Relaxed structures from a DFT study of Gd on Si's site in SiC (F-43m)

They can include metastable forms and reference structures, such as a clean host or a free molecule. Learned potentials proposed many of the starting structures, and made any amorphous part.

A periodic cell (C36GdSi35, charge -1), relaxed in r2SCAN:
72
Lattice="0 -4.3567 8.7134 8.7134 0 4.3567 -4.3567 8.7134 0" pbc="T T T"
C -1.078 3.262 1.085
C 1.293 1.279 1.284
Si 2.225 0.031 2.217
Si 0.044 2.222 2.21
Si -2.175 4.356 2.174
Si 2.189 4.375 2.191
Si 0.001 6.536 2.178
C -1.075 1.096 3.236
C 1.095 -1.088 3.258
C 3.318 1.096 3.313
C 1.108 3.312 3.302
C -1.089 5.446 3.266
C 3.261 5.469 3.282
C 1.093 7.625 3.275
Si 0.005 0.018 4.324
Si -2.165 2.17 4.336
Si 6.497 2.229 4.323
Si 4.381 0.003 4.378
Si 2.197 2.191 4.364
Si 0.001 4.353 4.356
Si 4.341 4.387 4.363
Si -2.181 6.533 4.354
Si 2.137 6.503 4.399
C 3.27 -1.095 5.444
C 1.103 1.085 5.432
C -1.059 3.246 5.4
C -3.27 5.436 5.447
C 5.465 1.092 5.453
C 3.271 3.281 5.459
C 1.043 5.41 5.464
C 5.446 5.453 5.452
C 3.083 7.431 5.642
Si -0.033 -2.142 6.485
Si 2.182 -0.006 6.53
Si 0.008 2.161 6.52
Si 4.364 2.184 6.536
Si -2.152 4.313 6.492
Si -0.018 6.523 6.543
Si 6.504 -0.031 6.572
Si 2.165 4.35 6.552
Si 4.328 6.496 6.579
C -3.079 3.069 7.44
C 1.101 -1.111 7.617
C 5.393 -1.099 7.644
C -1.043 1.04 7.615
C 3.263 1.094 7.616
C 1.075 3.253 7.627
C 5.451 3.268 7.626
C -1.119 5.431 7.615
C 3.26 5.399 7.673
Si 6.513 -2.18 8.708
Si 2.22 -2.145 8.743
Si 0.022 -0.025 8.708
Si 4.355 0.006 8.709
Si -2.14 2.133 8.683
Si 2.176 2.175 8.717
Si 4.353 4.335 8.736
Si -0.031 4.352 8.695
C 7.624 -1.05 9.742
C 5.385 -3.266 9.763
C 3.294 -1.036 9.807
C 1.09 1.085 9.804
C 5.456 1.067 9.751
C -1.097 3.261 9.8
C 3.262 3.257 9.821
Si 4.353 -2.154 10.894
Si 6.539 0.006 10.869
Si 4.386 2.14 10.86
Si 2.13 4.389 10.854
C 7.42 -3.065 11.777
C 5.408 -1.029 11.979
Gd 8.706 -4.343 13.065

A periodic cell (C36GdSi35, charge +1), relaxed in r2SCAN:
72
Lattice="0 -4.3567 8.7134 8.7134 0 4.3567 -4.3567 8.7134 0" pbc="T T T"
C -1.072 3.261 1.073
C 1.198 1.183 1.196
Si 2.203 0.008 2.181
Si 0.039 2.203 2.191
Si -2.161 4.35 2.175
Si 0.009 6.524 2.164
C -1.076 1.096 3.24
C 1.108 -1.098 3.265
C 3.297 1.082 3.287
C 1.101 3.289 3.288
C -1.074 5.441 3.261
C 3.265 5.448 3.268
C 1.124 7.626 3.275
Si 0.021 0.022 4.32
Si -2.17 2.175 4.345
Si 6.48 2.278 4.34
Si 4.371 -0.003 4.36
Gd 8.375 0.007 4.353
Si 2.192 2.178 4.357
Si -0.008 4.336 4.352
Si 4.343 4.371 4.367
Si 2.121 6.434 4.367
Si -2.156 6.529 4.35
C 3.283 -1.096 5.44
C 1.102 1.084 5.432
C 5.488 1.078 5.432
C -1.078 3.249 5.425
C 3.278 3.264 5.45
C -3.257 5.44 5.435
C 1.05 5.397 5.48
C 5.455 5.433 5.451
C 3.058 7.321 5.747
Si 0.033 -2.092 6.43
Si 2.191 0 6.521
Si 0.002 2.16 6.523
Si 4.369 2.181 6.536
Si -2.174 4.325 6.523
Si -0.026 6.515 6.542
Si 6.482 -0.008 6.627
Si 2.176 4.325 6.555
Si 4.396 6.442 6.625
C -3.176 3.155 7.524
C 1.101 -1.095 7.605
C 5.393 -1.121 7.649
C -1.071 1.061 7.613
C 3.275 1.087 7.609
C 1.08 3.246 7.626
C 5.46 3.262 7.619
C -1.109 5.431 7.616
C 3.26 5.386 7.677
Si 2.184 -2.182 8.717
Si 6.529 -2.183 8.707
Si 0.015 -0.007 8.694
Si 4.338 0.001 8.715
Si -2.166 2.162 8.696
Si 2.18 2.163 8.704
Si -0.03 4.335 8.688
Si 4.374 4.324 8.733
C 7.616 -1.036 9.728
C 5.392 -3.252 9.762
C 3.265 -1.072 9.795
C 1.096 1.08 9.795
C 5.445 1.076 9.761
C 3.27 3.249 9.806
C -1.085 3.255 9.801
Si 2.121 4.351 10.793
Si 4.33 -2.169 10.883
Si 2.178 -0.002 10.889
Si 6.538 0.02 10.861
Si 4.383 2.147 10.872
C 7.401 -2.97 11.662
C 5.403 -1.042 11.946

A periodic cell (C36GdSi35, atomic moments summing to 0.7 μB), relaxed in r2SCAN:
72
Lattice="0 -4.3567 8.7134 8.7134 0 4.3567 -4.3567 8.7134 0" pbc="T T T"
C -1.072 3.252 1.09
C 1.271 1.231 1.263
Si 2.223 0.011 2.215
Si 0.047 2.205 2.22
Si -2.172 4.351 2.186
Si 2.188 4.364 2.193
Si 0.004 6.524 2.182
C -1.075 1.094 3.247
C 1.104 -1.097 3.269
C 3.314 1.088 3.31
C 1.107 3.3 3.302
C -1.081 5.437 3.273
C 3.264 5.457 3.279
C 1.1 7.62 3.282
Si 0.017 0.018 4.325
Si -2.162 2.171 4.347
Si 4.376 0 4.377
Si 2.197 2.184 4.367
Si 6.458 2.264 4.365
Si 0.009 4.351 4.366
Si 4.34 4.385 4.371
Si -2.169 6.529 4.358
Si 2.157 6.497 4.398
C 3.277 -1.099 5.449
C 1.104 1.081 5.44
C -1.061 3.247 5.414
C 5.47 1.084 5.456
C 3.276 3.272 5.46
C -3.265 5.428 5.452
C 1.059 5.417 5.466
C 5.455 5.439 5.458
C 3.132 7.456 5.615
Si 0.012 -2.103 6.444
Si 2.189 -0.007 6.531
Si 0.01 2.161 6.529
Si 4.363 2.18 6.544
Si -2.145 4.313 6.511
Si -0.008 6.522 6.543
Si 6.522 -0.033 6.576
Si 2.173 4.347 6.552
Si 4.349 6.5 6.574
C -3.107 3.099 7.489
C 1.099 -1.115 7.626
C 5.403 -1.096 7.638
C -1.05 1.047 7.623
C 3.267 1.087 7.623
C 1.082 3.253 7.631
C 5.454 3.26 7.631
C -1.108 5.434 7.619
C 3.268 5.404 7.665
Si 2.224 -2.161 8.744
Si 6.518 -2.179 8.691
Si 0.02 -0.018 8.713
Si 4.357 0.003 8.713
Si -2.146 2.14 8.704
Si 2.176 2.166 8.717
Si -0.031 4.342 8.694
Si 4.357 4.335 8.728
C 7.61 -1.047 9.742
C 5.389 -3.254 9.759
C 3.286 -1.046 9.805
C 1.094 1.079 9.809
C 5.453 1.075 9.76
C -1.085 3.254 9.809
C 3.269 3.253 9.821
Si 2.094 4.342 10.813
Si 4.337 -2.16 10.891
Si 6.537 0.022 10.872
Si 4.386 2.139 10.878
C 7.317 -2.966 11.669
C 5.406 -1.033 11.963
Gd 8.62 -4.248 12.985

A periodic cell (C36GdSi35, charge +2, atomic moments summing to 0.7 μB), relaxed in r2SCAN:
72
Lattice="0 -4.3567 8.7134 8.7134 0 4.3567 -4.3567 8.7134 0" pbc="T T T"
C -1.09 3.252 1.073
C 1.333 1.305 1.314
Si 2.254 -0.035 2.23
Si -0.015 2.245 2.236
Si -2.187 4.349 2.176
Si -0.005 6.507 2.161
C -1.089 1.088 3.241
C 1.09 -1.099 3.253
C 3.303 1.092 3.298
C 1.107 3.292 3.291
C -1.092 5.431 3.256
C 3.259 5.445 3.263
C 1.09 7.614 3.264
Si 0.007 0.013 4.331
Si -2.171 6.519 4.349
Si 2.112 6.454 4.333
Si 4.369 -0.016 4.369
Gd 8.579 0.11 4.441
Si 2.185 2.175 4.364
Si 6.453 2.254 4.357
Si -0.019 4.346 4.357
Si 4.329 4.367 4.359
C 3.266 -1.103 5.435
C 1.089 1.079 5.43
C 5.457 1.081 5.441
C -1.084 3.248 5.417
C 3.263 3.262 5.447
C -3.273 5.431 5.431
C 5.442 5.433 5.439
C 1.054 5.409 5.458
C 3.029 7.364 5.689
Si 0.016 -2.121 6.439
Si 2.18 -0.004 6.513
Si -0.007 2.158 6.52
Si 4.346 2.18 6.536
Si -2.175 4.322 6.508
Si 2.163 4.328 6.54
Si -0.023 6.518 6.526
Si 6.462 0.004 6.604
Si 4.375 6.451 6.596
C -3.177 3.161 7.526
C 1.088 -1.112 7.606
C 5.395 -1.115 7.639
C -1.075 1.055 7.613
C 3.258 1.08 7.609
C 1.071 3.247 7.616
C 5.441 3.258 7.616
C -1.108 5.427 7.606
C 3.245 5.398 7.652
Si 6.515 -2.19 8.701
Si 2.239 -2.136 8.671
Si 0.004 -0.014 8.694
Si 4.346 0.013 8.704
Si -2.168 2.147 8.687
Si 2.164 2.159 8.698
Si 6.526 2.179 8.705
Si -0.028 4.334 8.685
Si 4.351 4.327 8.721
C 7.603 -1.06 9.745
C 5.393 -3.268 9.762
C 3.281 -1.064 9.805
C 1.083 1.07 9.79
C 5.439 1.078 9.771
C -1.093 3.247 9.795
C 3.255 3.246 9.797
Si 2.103 4.322 10.803
Si 4.342 -2.175 10.884
Si 2.174 0.005 10.883
Si 6.529 0.013 10.87
Si 4.367 2.157 10.872
C 7.367 -3.023 11.702
C 5.405 -1.052 11.955

A periodic cell (C36GdSi35, charge +2, atomic moments summing to 2.1 μB), relaxed in r2SCAN:
72
Lattice="0 -4.3567 8.7134 8.7134 0 4.3567 -4.3567 8.7134 0" pbc="T T T"
Gd -4.266 8.607 0.096
C -1.099 3.272 1.076
C 1.328 1.342 1.322
Si 2.247 -0.012 2.243
Si -0.031 2.256 2.224
Si -2.189 4.353 2.173
Si -0.008 6.529 2.169
C 1.078 -1.086 3.25
C -1.091 1.09 3.238
C 3.299 1.109 3.298
C 1.104 3.3 3.287
C -1.104 5.446 3.254
C 3.256 5.465 3.269
C 1.074 7.625 3.258
Si -0.009 0.008 4.342
Si 6.511 2.197 4.326
Si -0.021 4.362 4.339
Si 4.336 4.36 4.348
Si -2.184 6.534 4.348
Si 2.089 6.479 4.33
Si 4.365 -0.005 4.369
Si 2.181 2.186 4.366
C 3.256 -1.091 5.434
C 1.087 1.086 5.423
C 5.44 1.095 5.442
C -1.076 3.239 5.402
C 3.258 3.279 5.446
C -3.282 5.444 5.428
C 5.429 5.451 5.435
C 1.042 5.414 5.459
C 3.003 7.376 5.686
Si -2.135 4.377 6.446
Si -0.029 -2.165 6.504
Si 4.327 -2.18 6.524
Si 2.17 0.004 6.515
Si 0.006 2.163 6.516
Si 4.341 2.187 6.526
Si 2.158 4.338 6.538
Si 6.452 0.024 6.586
Si 4.356 6.457 6.606
C -3.035 3.018 7.361
C 1.087 -1.096 7.604
C 5.398 -1.113 7.638
C -1.062 1.046 7.594
C 3.251 1.093 7.608
C 1.065 3.256 7.615
C 5.435 3.268 7.613
C -1.119 5.435 7.612
C 3.235 5.404 7.656
Si 6.512 -2.187 8.719
Si 2.23 -2.107 8.676
Si 0.013 -0.02 8.706
Si 4.334 0.01 8.689
Si -2.113 2.096 8.715
Si 2.159 2.176 8.699
Si 6.523 2.178 8.684
Si 4.348 4.332 8.722
Si -0.017 4.353 8.693
C 5.4 -3.275 9.777
C 3.283 -1.053 9.815
C 7.618 -1.075 9.76
C 1.076 1.088 9.792
C 5.453 1.061 9.756
C -1.109 3.266 9.788
C 3.247 3.258 9.798
Si 4.32 2.117 10.809
Si 4.363 -2.168 10.889
Si 2.168 0.02 10.884
Si 6.531 -0.016 10.87
Si 2.148 4.375 10.867
C 7.517 -3.173 11.871
C 5.421 -1.059 11.976

A periodic cell (C72GdSi71, charge -1), relaxed in r2SCAN:
144
Lattice="-8.7134 -6.535 6.535 -8.7134 -6.535 -6.535 8.7134 -6.535 6.535" pbc="T T T"
Si -8.747 -8.751 -4.317
Si -6.498 -6.499 -4.318
C -5.458 -9.794 -3.274
C -7.629 -7.618 -3.273
C -9.805 -9.847 -3.222
C -5.404 -5.434 -3.222
Si -13.08 -10.894 -2.174
Si -8.716 -10.911 -2.157
Si -4.367 -10.878 -2.19
Si -10.899 -8.723 -2.169
Si -6.543 -8.705 -2.182
Si -4.342 -6.528 -2.16
C -9.808 -11.991 -1.078
C -5.441 -11.977 -1.091
C -11.989 -9.804 -1.084
C -7.621 -9.806 -1.087
C -3.312 -9.754 -1.099
C -9.798 -7.629 -1.091
C -5.462 -7.608 -1.088
C -3.255 -5.445 -1.077
Si -8.715 -13.068 0
Si -4.349 -13.067 -0.001
Gd -0.001 -13.067 -0.001
Si -10.9 -10.893 0.001
Si -6.529 -10.893 -0.002
Si -2.218 -10.849 -0.034
Si -8.715 -8.719 -0.001
Si -4.374 -8.691 -0.006
Si -0.001 -8.715 -0.001
Si -6.552 -6.532 -0.001
Si -2.164 -6.533 -0.001
Si -4.374 -4.374 0.004
Si -0.002 -4.35 -0.001
Si -2.218 -2.216 0.032
C -5.44 -14.159 1.09
C -11.989 -11.977 1.09
C -7.62 -11.991 1.077
C -3.261 -11.982 1.085
C -9.807 -9.807 1.085
C -5.44 -9.804 1.083
C -1.087 -9.803 1.085
C -7.631 -7.629 1.089
C -3.255 -7.62 1.075
C 1.083 -7.622 1.095
C -5.462 -5.457 1.086
C -1.086 -5.443 1.095
C -3.312 -3.311 1.097
C 1.084 -3.262 1.086
C 1.282 -11.782 1.284
C -1.285 -1.283 1.284
Si -4.366 -15.257 2.189
Si -8.716 -15.225 2.156
Si -10.9 -13.066 2.174
Si -6.529 -13.07 2.175
Si -2.218 -13.101 2.218
Si -13.063 -10.878 2.189
Si -8.713 -10.912 2.156
Si -4.35 -10.894 2.173
Si 0.03 -10.849 2.217
Si -10.886 -8.707 2.18
Si -6.531 -8.723 2.168
Si -2.174 -8.713 2.172
Si 2.183 -8.701 2.188
Si -4.343 -6.537 2.157
Si -0.002 -6.532 2.185
Si -2.186 -4.364 2.189
Si 2.171 -4.352 2.173
C -7.624 -9.847 3.221
C -5.405 -7.631 3.22
C -11.989 -14.152 3.263
C -7.621 -14.155 3.261
C -3.311 -14.166 3.313
C -9.807 -11.982 3.261
C -5.44 -11.984 3.263
C -1.087 -11.982 3.263
C -11.971 -9.794 3.273
C -3.258 -9.806 3.26
C 1.089 -9.753 3.312
C -9.8 -7.619 3.271
C -1.095 -7.618 3.273
C 3.272 -7.616 3.27
C -3.276 -5.449 3.27
C 1.091 -5.447 3.273
Si -8.746 -17.385 4.316
Si -10.899 -15.236 4.344
Si -8.714 -13.068 4.349
Si -6.53 -10.899 4.345
Si -8.683 -8.752 4.317
Si -4.35 -8.723 4.344
Si -6.498 -6.567 4.316
Si -6.542 -15.249 4.361
Si -4.373 -13.073 4.376
Si -0.001 -13.068 4.351
Si -10.887 -10.887 4.361
Si -2.174 -10.895 4.353
Si 2.183 -10.877 4.365
Si -0.001 -8.689 4.377
Si 4.364 -8.706 4.36
Si -2.188 -6.534 4.359
Si 2.184 -6.531 4.359
C -9.998 -18.317 5.249
C -7.432 -7.819 5.249
C -7.629 -16.339 5.448
C -9.798 -14.157 5.439
C -7.63 -11.978 5.439
C -3.254 -11.992 5.447
C 1.082 -11.971 5.444
C -9.801 -9.797 5.449
C -5.404 -9.847 5.436
C -1.095 -9.794 5.448
C -3.276 -7.624 5.443
C 5.452 -7.619 5.448
C -5.456 -5.447 5.448
C -5.461 -14.156 5.459
C 3.273 -9.796 5.45
C 1.092 -7.61 5.457
Si -4.341 -15.226 6.54
Si -6.551 -13.068 6.534
Si -2.164 -13.069 6.534
Si -4.342 -10.91 6.529
Si -0.002 -10.882 6.534
Si -6.499 -8.752 6.501
Si -2.188 -8.708 6.532
Si 2.184 -8.708 6.536
Si -4.368 -6.533 6.534
Si -6.498 -17.384 6.567
C -5.404 -16.289 7.632
C -3.254 -14.144 7.623
C -5.462 -11.98 7.611
C -1.085 -11.973 7.624
C -3.276 -9.797 7.618
C 1.091 -9.794 7.62
C -5.455 -7.619 7.62
C -1.096 -7.611 7.611
Si -4.374 -13.063 8.693
Si -0.001 -13.069 8.717
Si -2.186 -10.879 8.703
Si 2.17 -10.894 8.715
Si -4.367 -8.707 8.708
C -3.312 -11.97 9.755
C 1.084 -11.983 9.805
C -1.092 -9.755 9.755
C 3.255 -9.806 9.807
Si -2.218 -13.034 10.85

A periodic cell (C72GdSi71, charge +1), relaxed in r2SCAN:
144
Lattice="-8.7134 -6.535 6.535 -8.7134 -6.535 -6.535 8.7134 -6.535 6.535" pbc="T T T"
Si -6.534 -6.519 -4.351
Si -8.692 -8.809 -4.26
C -5.46 -9.796 -3.272
C -7.628 -7.629 -3.258
C -5.437 -5.444 -3.247
Si -4.382 -10.878 -2.189
Si -6.538 -8.713 -2.169
Si -8.714 -6.54 -2.169
Si -4.358 -6.529 -2.174
Si -8.709 -10.928 -2.14
Si -10.897 -8.738 -2.148
C -14.172 -11.982 -1.087
C -9.809 -11.996 -1.072
C -5.437 -11.981 -1.087
C -11.995 -9.812 -1.077
C -7.62 -9.81 -1.08
C -3.313 -9.752 -1.118
C -9.804 -7.631 -1.085
C -5.458 -7.614 -1.087
C -3.265 -5.448 -1.085
Si -13.085 -13.07 0.001
Si -8.714 -13.069 0.001
Si -4.355 -13.069 0.001
Gd -0.348 -13.068 0
Si -10.901 -10.9 0.006
Si -6.531 -10.894 0.005
Si -2.239 -10.789 -0.005
Si -8.715 -8.722 0.004
Si -4.38 -8.685 0.008
Si -6.552 -6.534 0.001
Si -2.176 -6.534 0.001
Si -4.38 -4.383 -0.006
Si 0 -4.366 0.008
Si -2.239 -2.279 0.008
C -11.993 -11.98 1.09
C -7.62 -11.988 1.083
C -3.237 -11.989 1.08
C -9.806 -9.809 1.087
C -5.438 -9.805 1.088
C -1.088 -9.793 1.087
C -7.629 -7.628 1.091
C -3.265 -7.62 1.087
C 1.085 -7.624 1.096
C -5.458 -5.455 1.089
C -1.091 -5.449 1.097
C -3.313 -3.316 1.12
C 1.085 -3.277 1.096
C 1.174 -11.876 1.191
C -1.314 -1.393 1.392
Si -8.709 -15.211 2.142
Si -13.084 -15.24 2.172
Si -10.901 -13.065 2.17
Si -6.531 -13.066 2.176
Si -13.078 -10.89 2.18
Si -8.714 -10.906 2.165
Si -4.351 -10.883 2.186
Si 0.023 -10.864 2.204
Si -10.894 -8.721 2.171
Si -6.536 -8.719 2.179
Si -2.181 -8.703 2.187
Si 2.178 -8.712 2.184
Si -4.359 -6.54 2.176
Si -0.001 -6.537 2.188
Si -2.185 -4.386 2.204
Si 2.176 -4.364 2.181
Si -2.237 -13.073 2.278
C -9.815 -16.272 3.204
C -7.629 -9.831 3.24
C -5.438 -7.625 3.249
C -7.62 -14.151 3.259
C -3.309 -14.19 3.313
C -11.995 -14.147 3.258
C -9.806 -11.984 3.262
C -5.438 -11.982 3.264
C -1.088 -11.982 3.275
C -11.977 -9.804 3.268
C -3.264 -9.8 3.269
C 1.084 -9.773 3.297
C -9.802 -7.622 3.262
C -1.093 -7.62 3.275
C 3.275 -7.622 3.273
C -3.282 -5.457 3.278
C 1.093 -5.453 3.278
C -1.101 -3.332 3.333
Si -8.692 -17.329 4.261
Si -10.897 -15.217 4.333
Si -8.714 -13.067 4.349
Si -8.691 -8.74 4.334
Si -6.537 -15.24 4.356
Si -4.378 -13.062 4.383
Si -10.894 -10.9 4.351
Si -6.535 -10.892 4.352
Si -2.181 -10.883 4.366
Si 2.178 -10.886 4.358
Si -4.366 -8.713 4.357
Si -0.002 -8.698 4.372
Si 4.362 -8.72 4.351
Si -6.534 -6.55 4.353
Si -2.189 -6.539 4.367
Si 2.182 -6.538 4.362
Si -4.37 -4.364 4.365
C -10.03 -18.21 5.144
C -7.54 -7.729 5.346
C -7.628 -16.327 5.441
C -9.804 -14.154 5.44
C -7.628 -11.98 5.441
C -3.265 -11.985 5.449
C 1.084 -11.975 5.446
C -5.436 -9.822 5.446
C -1.094 -9.795 5.45
C 3.275 -9.798 5.448
C -3.28 -7.624 5.447
C -5.457 -14.159 5.455
C -9.802 -9.81 5.45
C 1.092 -7.617 5.454
C 5.476 -7.615 5.457
Si -8.713 -15.238 6.529
Si -4.357 -15.244 6.541
Si -6.549 -13.07 6.536
Si -2.176 -13.07 6.536
Si -4.358 -10.895 6.53
Si -0.002 -10.882 6.533
Si -6.532 -8.72 6.521
Si -2.189 -8.704 6.531
Si 2.182 -8.709 6.532
Si -6.532 -17.419 6.551
C -5.436 -16.317 7.626
C -3.265 -14.154 7.623
C -5.458 -11.98 7.617
C -1.091 -11.974 7.622
C -3.282 -9.793 7.614
C 1.093 -9.794 7.617
C -5.459 -7.623 7.623
C -1.096 -7.609 7.609
C 3.276 -7.623 7.624
Si -4.379 -13.077 8.688
Si -0.001 -13.064 8.706
Si -2.184 -10.866 8.685
Si 2.175 -10.891 8.706
Si 4.332 -8.726 8.726
C 1.084 -11.975 9.795
C -3.31 -11.949 9.758
C 3.254 -9.808 9.808
Si -2.238 -13.066 10.794

A periodic cell (C72GdSi71, atomic moments summing to 0.7 μB), relaxed in r2SCAN:
144
Lattice="-8.7134 -6.535 6.535 -8.7134 -6.535 -6.535 8.7134 -6.535 6.535" pbc="T T T"
Si -6.505 -6.515 -4.324
C -7.626 -7.622 -3.268
C -5.414 -5.439 -3.231
Si -10.894 -8.723 -2.171
Si -6.545 -8.707 -2.179
Si -8.713 -6.536 -2.18
Si -4.348 -6.526 -2.163
C -11.986 -9.804 -1.085
C -7.622 -9.806 -1.085
C -3.319 -9.747 -1.111
C -9.799 -7.629 -1.09
C -5.462 -7.609 -1.088
C -3.258 -5.446 -1.078
Si -10.898 -10.894 0
Si -6.534 -10.892 0
Si -2.263 -10.806 0.007
Si -8.715 -8.718 -0.001
Si -4.383 -8.682 0.003
Si -0.003 -8.709 -0.002
Si -6.552 -6.531 0
Si -2.168 -6.531 0.001
Si -4.37 -4.372 0.004
Si 0 -4.354 0.002
Si -2.204 -2.218 0.031
C -11.988 -11.977 1.089
C -7.621 -11.99 1.08
C -3.261 -11.983 1.086
C -9.805 -9.806 1.087
C -5.441 -9.804 1.085
C -1.086 -9.806 1.086
C -7.63 -7.628 1.092
C -3.257 -7.622 1.08
C 1.083 -7.625 1.093
C -5.459 -5.456 1.088
C -1.086 -5.445 1.094
C -3.303 -3.304 1.097
C 1.087 -3.268 1.089
C 1.253 -11.827 1.254
C -1.241 -1.251 1.251
Si -10.9 -13.063 2.173
Si -6.529 -13.069 2.175
Si -2.204 -13.1 2.219
Si -13.066 -10.885 2.187
Si -8.714 -10.909 2.161
Si -4.356 -10.892 2.182
Si 0.029 -10.864 2.219
Si -10.89 -8.717 2.176
Si -6.533 -8.721 2.172
Si -2.177 -8.71 2.182
Si 2.18 -8.706 2.186
Si -4.345 -6.536 2.164
Si -0.002 -6.534 2.184
Si -2.181 -4.363 2.189
Si 2.169 -4.355 2.174
Si -0.019 -2.209 2.21
C -7.624 -9.839 3.23
C -5.413 -7.631 3.229
C -7.621 -14.157 3.262
C -3.302 -14.166 3.304
C -11.991 -14.148 3.261
C -9.807 -11.983 3.262
C -5.441 -11.986 3.265
C -1.087 -11.982 3.267
C -11.974 -9.799 3.273
C -3.26 -9.806 3.264
C 1.089 -9.763 3.304
C -9.8 -7.62 3.273
C -1.093 -7.62 3.272
C 3.271 -7.62 3.27
C -3.273 -5.449 3.269
C 1.091 -5.449 3.272
C -1.088 -3.303 3.304
C 3.252 -3.258 3.26
Si -10.903 -15.22 4.342
Si -8.714 -13.067 4.349
Si -6.531 -10.898 4.349
Si -8.685 -8.755 4.331
Si -6.496 -6.566 4.33
Si 4.33 -4.341 4.342
Si -6.534 -15.246 4.358
Si -4.369 -13.073 4.373
Si -10.888 -10.892 4.361
Si -2.175 -10.895 4.357
Si 2.182 -10.883 4.363
Si -4.353 -8.722 4.35
Si -0.001 -8.694 4.374
Si 4.357 -8.716 4.357
Si -2.186 -6.534 4.359
Si 2.18 -6.534 4.358
Si -4.36 -4.359 4.36
Si -0.002 -4.372 4.374
C -7.459 -7.791 5.293
C -7.629 -16.342 5.449
C -9.8 -14.157 5.44
C -7.63 -11.98 5.439
C -3.257 -11.992 5.447
C 1.083 -11.973 5.445
C -9.801 -9.802 5.449
C -5.413 -9.839 5.439
C -1.094 -9.796 5.448
C -3.275 -7.624 5.442
C 5.452 -7.62 5.449
C -5.45 -5.447 5.447
C 3.27 -5.442 5.443
C -5.458 -14.158 5.457
C 3.272 -9.799 5.451
C 1.092 -7.614 5.455
C -1.094 -5.454 5.454
Si -4.343 -15.233 6.537
Si -6.551 -13.07 6.532
Si -2.168 -13.071 6.532
Si -4.348 -10.908 6.527
Si -0.001 -10.883 6.532
Si -6.505 -8.747 6.517
Si -2.187 -8.707 6.529
Si 2.184 -8.709 6.535
Si -4.363 -6.536 6.536
Si -0.001 -6.531 6.532
Si 4.357 -6.532 6.533
Si -6.495 -17.399 6.566
C -5.413 -16.299 7.631
C -3.256 -14.149 7.623
C -5.462 -11.981 7.611
C -1.087 -11.974 7.623
C -3.278 -9.796 7.614
C 1.092 -9.797 7.621
C -5.45 -7.623 7.623
C -1.096 -7.61 7.611
C 3.274 -7.624 7.625
Si -4.383 -13.072 8.684
Si -0.003 -13.068 8.711
Si -2.19 -10.877 8.686
Si 2.179 -10.892 8.711
Si -4.366 -8.707 8.708
Si 0.004 -8.682 8.682
Si 4.351 -8.721 8.722
C -3.319 -11.958 9.749
C -1.107 -9.748 9.749
C 1.084 -11.984 9.808
C 3.259 -9.806 9.807
Si -2.263 -13.077 10.808
Si 0.006 -10.807 10.808
C -1.394 -11.677 11.678
Gd -0.092 -12.973 12.971
